Relaxed structures: Ti2O3

In Ti2O3, one Ti atom in 16 was replaced by Sn, Hf or Pb. All runs used one cell of 40 atoms, in which the atoms and the lattice relaxed.

Ti2O3 (R-3c), relaxed in r2SCAN+SOC:
{"group": "R-3c", "cell": {"a": 5.094, "c": 13.767}, "sites": [["O", "18e", 0, 0.3145, 0.75], ["Ti", "12c", 0, 0, 0.1559]]}

Sn substituting for Ti in Ti2O3 (R-3c), 1 in 16, relaxed in r2SCAN:
{"group": "R3", "cell": {"a": 10.317, "c": 13.748}, "sites": [["O", "9b", 0.0012, 0.3461, 0.7504], ["O", "9b", 0.0033, 0.6569, 0.2505], ["O", "9b", 0.0083, 0.8461, 0.7511], ["O", "9b", 0.0097, 0.2118, 0.5834], ["O", "9b", 0.0104, 0.8367, 0.0829], ["O", "9b", 0.1554, 0.0037, 0.2522], ["O", "9b", 0.166, 0.676, 0.0875], ["O", "9b", 0.1675, 0.0058, 0.9162], ["Sn", "3a", 0, 0, 0.6248], ["Ti", "3a", 0, 0, 0.1583], ["Ti", "3a", 0, 0, 0.3487], ["Ti", "3a", 0, 0, 0.8462], ["Ti", "9b", 0.0081, 0.5036, 0.845], ["Ti", "9b", 0.1643, 0.8306, 0.9891], ["Ti", "9b", 0.169, 0.3436, 0.679], ["Ti", "9b", 0.1704, 0.8284, 0.4869]]}

Sn substituting for Ti in Ti2O3 (R-3c), 1 in 16, relaxed in PBEsol:
{"group": "R3", "cell": {"a": 10.215, "c": 13.838}, "sites": [["O", "9b", 0.0043, 0.6556, 0.251], ["O", "9b", 0.0099, 0.2123, 0.5831], ["O", "9b", 0.01, 0.8454, 0.7519], ["O", "9b", 0.0122, 0.8376, 0.0826], ["O", "9b", 0.0136, 0.3337, 0.0835], ["O", "9b", 0.1546, 0.0038, 0.2523], ["O", "9b", 0.1658, 0.6771, 0.0873], ["O", "9b", 0.1694, 0.0066, 0.9154], ["Sn", "3a", 0, 0, 0.6263], ["Ti", "3a", 0, 0, 0.1576], ["Ti", "3a", 0, 0, 0.35], ["Ti", "3a", 0, 0, 0.8458], ["Ti", "9b", 0.0002, 0.5027, 0.6544], ["Ti", "9b", 0.0089, 0.5047, 0.8462], ["Ti", "9b", 0.1693, 0.345, 0.6801], ["Ti", "9b", 0.1703, 0.8288, 0.4856]]}

Sn substituting for Ti in Ti2O3 (R-3c), 1 in 16, relaxed in r2SCAN+SOC:
{"group": "R3", "cell": {"a": 10.318, "c": 13.746}, "sites": [["O", "9b", 0.0012, 0.346, 0.7503], ["O", "9b", 0.0032, 0.6569, 0.2505], ["O", "9b", 0.0082, 0.8461, 0.7511], ["O", "9b", 0.0097, 0.2117, 0.5834], ["O", "9b", 0.0105, 0.8368, 0.0829], ["O", "9b", 0.1555, 0.0037, 0.2521], ["O", "9b", 0.166, 0.6759, 0.0875], ["O", "9b", 0.1675, 0.0059, 0.9162], ["Sn", "3a", 0, 0, 0.625], ["Ti", "3a", 0, 0, 0.1583], ["Ti", "3a", 0, 0, 0.3486], ["Ti", "3a", 0, 0, 0.8463], ["Ti", "9b", 0.008, 0.5035, 0.845], ["Ti", "9b", 0.1644, 0.8306, 0.989], ["Ti", "9b", 0.169, 0.3435, 0.679], ["Ti", "9b", 0.1704, 0.8285, 0.4869]]}

Hf substituting for Ti in Ti2O3 (R-3c), 1 in 16, relaxed in r2SCAN:
{"group": "R3", "cell": {"a": 10.237, "c": 13.843}, "sites": [["Hf", "3a", 0, 0, 0.649], ["O", "9b", 0.0011, 0.657, 0.2502], ["O", "9b", 0.0048, 0.8457, 0.7505], ["O", "9b", 0.0096, 0.3341, 0.0833], ["O", "9b", 0.01, 0.1826, 0.5819], ["O", "9b", 0.0103, 0.8354, 0.0834], ["O", "9b", 0.1568, 0.0004, 0.2503], ["O", "9b", 0.1664, 0.4922, 0.5841], ["O", "9b", 0.1668, 0.676, 0.0842], ["Ti", "3a", 0, 0, 0.1582], ["Ti", "3a", 0, 0, 0.3447], ["Ti", "3a", 0, 0, 0.849], ["Ti", "9b", 0.0034, 0.5023, 0.8425], ["Ti", "9b", 0.1664, 0.8317, 0.9897], ["Ti", "9b", 0.1673, 0.8296, 0.4887], ["Ti", "9b", 0.1699, 0.3414, 0.6776]]}

Hf substituting for Ti in Ti2O3 (R-3c), 1 in 16, relaxed in PBEsol:
{"group": "R3", "cell": {"a": 10.127, "c": 13.949}, "sites": [["Hf", "3a", 0, 0, 0.6489], ["O", "9b", 0.0017, 0.6558, 0.2504], ["O", "9b", 0.0058, 0.846, 0.7507], ["O", "9b", 0.0111, 0.1846, 0.5822], ["O", "9b", 0.0115, 0.3347, 0.0833], ["O", "9b", 0.012, 0.8357, 0.0833], ["O", "9b", 0.1556, 0.0005, 0.2507], ["O", "9b", 0.1658, 0.4906, 0.5831], ["O", "9b", 0.1667, 0.6775, 0.0842], ["Ti", "3a", 0, 0, 0.1572], ["Ti", "3a", 0, 0, 0.3463], ["Ti", "3a", 0, 0, 0.8484], ["Ti", "9b", 0.0038, 0.5027, 0.8442], ["Ti", "9b", 0.1663, 0.8319, 0.9884], ["Ti", "9b", 0.167, 0.8299, 0.4873], ["Ti", "9b", 0.1701, 0.3427, 0.6787]]}

Hf substituting for Ti in Ti2O3 (R-3c), 1 in 16, relaxed in r2SCAN+SOC:
{"group": "R3", "cell": {"a": 10.237, "c": 13.843}, "sites": [["Hf", "3a", 0, 0, 0.6488], ["O", "9b", 0.0011, 0.657, 0.2501], ["O", "9b", 0.0048, 0.8457, 0.7504], ["O", "9b", 0.0096, 0.3341, 0.0834], ["O", "9b", 0.01, 0.1825, 0.5818], ["O", "9b", 0.0102, 0.8353, 0.0834], ["O", "9b", 0.1568, 0.0004, 0.2504], ["O", "9b", 0.1664, 0.4923, 0.5841], ["O", "9b", 0.1667, 0.676, 0.0842], ["Ti", "3a", 0, 0, 0.1582], ["Ti", "3a", 0, 0, 0.3449], ["Ti", "3a", 0, 0, 0.8489], ["Ti", "9b", 0.0035, 0.5024, 0.8426], ["Ti", "9b", 0.1664, 0.8317, 0.9897], ["Ti", "9b", 0.1675, 0.8296, 0.4886], ["Ti", "9b", 0.1698, 0.3414, 0.6776]]}

Pb substituting for Ti in Ti2O3 (R-3c), 1 in 16, relaxed in r2SCAN:
{"group": "R3", "cell": {"a": 10.345, "c": 13.759}, "sites": [["O", "9b", 0.0014, 0.3469, 0.75], ["O", "9b", 0.0055, 0.6582, 0.2512], ["O", "9b", 0.0087, 0.22, 0.5833], ["O", "9b", 0.0095, 0.844, 0.7541], ["O", "9b", 0.0105, 0.8371, 0.0824], ["O", "9b", 0.1554, 0.0053, 0.2517], ["O", "9b", 0.166, 0.0053, 0.9163], ["O", "9b", 0.1673, 0.6761, 0.0888], ["Pb", "3a", 0, 0, 0.6157], ["Ti", "3a", 0, 0, 0.1579], ["Ti", "3a", 0, 0, 0.3479], ["Ti", "3a", 0, 0, 0.8448], ["Ti", "9b", 0.0101, 0.5038, 0.8448], ["Ti", "9b", 0.1635, 0.83, 0.9889], ["Ti", "9b", 0.1689, 0.344, 0.6792], ["Ti", "9b", 0.1709, 0.8277, 0.4872]]}

Pb substituting for Ti in Ti2O3 (R-3c), 1 in 16, relaxed in PBEsol:
{"group": "R3", "cell": {"a": 10.242, "c": 13.841}, "sites": [["O", "9b", 0.0058, 0.656, 0.2513], ["O", "9b", 0.0087, 0.221, 0.5835], ["O", "9b", 0.0109, 0.8441, 0.7538], ["O", "9b", 0.0121, 0.8379, 0.0823], ["O", "9b", 0.0143, 0.3336, 0.0834], ["O", "9b", 0.1547, 0.0054, 0.2521], ["O", "9b", 0.1665, 0.677, 0.0885], ["O", "9b", 0.1676, 0.0059, 0.9153], ["Pb", "3a", 0, 0, 0.6176], ["Ti", "3a", 0, 0, 0.1574], ["Ti", "3a", 0, 0, 0.3496], ["Ti", "3a", 0, 0, 0.8445], ["Ti", "9b", 0.0006, 0.5037, 0.6543], ["Ti", "9b", 0.0109, 0.5053, 0.8463], ["Ti", "9b", 0.1691, 0.3454, 0.6804], ["Ti", "9b", 0.1712, 0.3427, 0.4857]]}

Pb substituting for Ti in Ti2O3 (R-3c), 1 in 16, relaxed in r2SCAN+SOC:
{"group": "R3", "cell": {"a": 10.345, "c": 13.761}, "sites": [["O", "9b", 0.0014, 0.3468, 0.75], ["O", "9b", 0.0055, 0.6582, 0.2511], ["O", "9b", 0.0086, 0.2198, 0.5833], ["O", "9b", 0.0093, 0.8439, 0.7543], ["O", "9b", 0.0105, 0.8372, 0.0824], ["O", "9b", 0.1554, 0.0052, 0.2517], ["O", "9b", 0.1662, 0.0055, 0.9163], ["O", "9b", 0.1672, 0.6761, 0.0886], ["Pb", "3a", 0, 0, 0.6158], ["Ti", "3a", 0, 0, 0.1579], ["Ti", "3a", 0, 0, 0.3479], ["Ti", "3a", 0, 0, 0.845], ["Ti", "9b", 0, 0.5031, 0.6556], ["Ti", "9b", 0.0102, 0.5039, 0.8448], ["Ti", "9b", 0.169, 0.3438, 0.6793], ["Ti", "9b", 0.1708, 0.8279, 0.4871]]}
